Crystal record: Co5PtNi4 (P3m1)

This crystal was derived from Co5PdNi4 (P3m1; itself made from Co by substitution) by replacing Pd by Pt.

How was it computed?
We optimised the atoms and lattice with plane-wave PBEsol in VASP, keeping the symmetry. We then ran r2SCAN+rVV10 (VASP) on the result. For comparison we relaxed it with the machine-learned potential PET-OMat-S.

Computing times, on virtual CPUs of a shared server
Method | k-points | One run
PBEsol (VASP) | 16×16×2 | 4.1 min on 8 CPUs
r2SCAN+rVV10 (VASP) | 16×16×2 | 29 min on 12 CPUs
PET-OMat-S | n/a | under 1 s on 1 CPU
One run is the wall time to compute the 10-atom cell from scratch, at fixed geometry with those k-points, plus any analysis of its bands, orbitals and charges, which differs between methods.

The spins were started parallel, and another order may lie lower.

Where are the atoms?
The crystal is trigonal (P3m1). Its primitive cell in JSON:
{"lattice_angstrom": [[-1.2623, 2.1864, 0.0], [-1.2623, -2.1864, 0.0], [0.0, 0.0, 20.0303]], "species": ["Co", "Co", "Co", "Co", "Co", "Ni", "Ni", "Ni", "Ni", "Pt"], "fractional": [[0.6667, 0.3333, 0.1548], [0.6667, 0.3333, 0.351], [0.3333, 0.6667, 0.4465], [0.3333, 0.6667, 0.6427], [0.6667, 0.3333, 0.9603], [0.3333, 0.6667, 0.0572], [0.3333, 0.6667, 0.2526], [0.6667, 0.3333, 0.545], [0.6667, 0.3333, 0.7391], [0.3333, 0.6667, 0.8507]]}

What does the calculation predict?
Formation energy (eV/atom): PBEsol gives 0.045, PET-OMat-S gives 0.033
Spin moment per atom (μB): PBEsol gives 1.14, r2SCAN+rVV10 gives 1.25
Volume per atom (Å³): PBEsol gives 11.06, PET-OMat-S gives 11.50
Bulk modulus (GPa): PET-OMat-S gives 194

It has no band gap in PBEsol, and the states at the Fermi level are mainly Co d and Ni d.

What is known of its stability?
At 0 K, PET-OMat-S finds no imaginary vibration at the zone centre. In PBEsol it is unstable against its elements.